Crystal record: MnCoNi6 (C2/m)

The starting structure is that of Ni3Fe (I4/mmm), with Fe replaced by equal parts of Mn and Co in one ordered arrangement.

PBE: plane-wave DFT (VASP), gave the structure
MACE-MPA-0: machine-learned potential, relaxed for itself
r2SCAN: meta-GGA DFT (VASP), at the PBE geometry
LDA: all-electron DFT (FLEUR), at the PBE geometry

Computing times, on virtual CPUs of a shared server
Method | k-points | One run
PBE (VASP) | 11×11×6 | not given
LDA (FLEUR) | 11×11×6 | 18 min on 8 CPUs
r2SCAN (VASP) | 11×11×6 | not given
MACE-MPA-0 | n/a | 1.1 s on 1 CPU
One run is the wall time to compute the 8-atom cell from scratch, at fixed geometry with those k-points, plus any analysis of its bands, orbitals and charges, which differs between methods.

The density of states is a broadened average over interpolated bands, and can be 20% or more from the value at the Fermi level itself. The formation energy's elemental references include antiferromagnetic fcc Mn. The spins were started parallel, and another order may lie lower. The k-mesh alone can make changes of about 3% in the density of states, so its trend here is hardly resolved.

The crystal is monoclinic (C2/m). Its primitive cell in fractional coordinates:
a, b, c = 4.341, 4.341, 7.096 Å; α, β, γ = 114.09°, 114.09°, 48.28°
Mn 0 0 0.5
Co 0 0 0
Ni 0.4981 0.4981 0.7539
Ni 0.7514 0.7514 0.6289
Ni 0.2506 0.2506 0.878
Ni 0.5019 0.5019 0.2461
Ni 0.7494 0.7494 0.122
Ni 0.2486 0.2486 0.3711

At 0 K, MACE-MPA-0 finds no imaginary vibration in a supercell of 32 atoms.

Property | Method and value
Formation energy (eV/atom) | PBE gives −0.036, MACE-MPA-0 gives −0.037
Spin moment per atom (μB) | PBE gives 1.09, r2SCAN gives 1.22, LDA gives 1.02
Volume per atom (Å³) | PBE gives 11.16, MACE-MPA-0 gives 11.21
Bulk modulus (GPa) | MACE-MPA-0 gives 189
Density of states at E_F (states/eV per atom) | PBE gives 1.31, r2SCAN gives 0.87, LDA gives 1.52

It has no band gap in PBE, and the states at the Fermi level are mainly Ni d.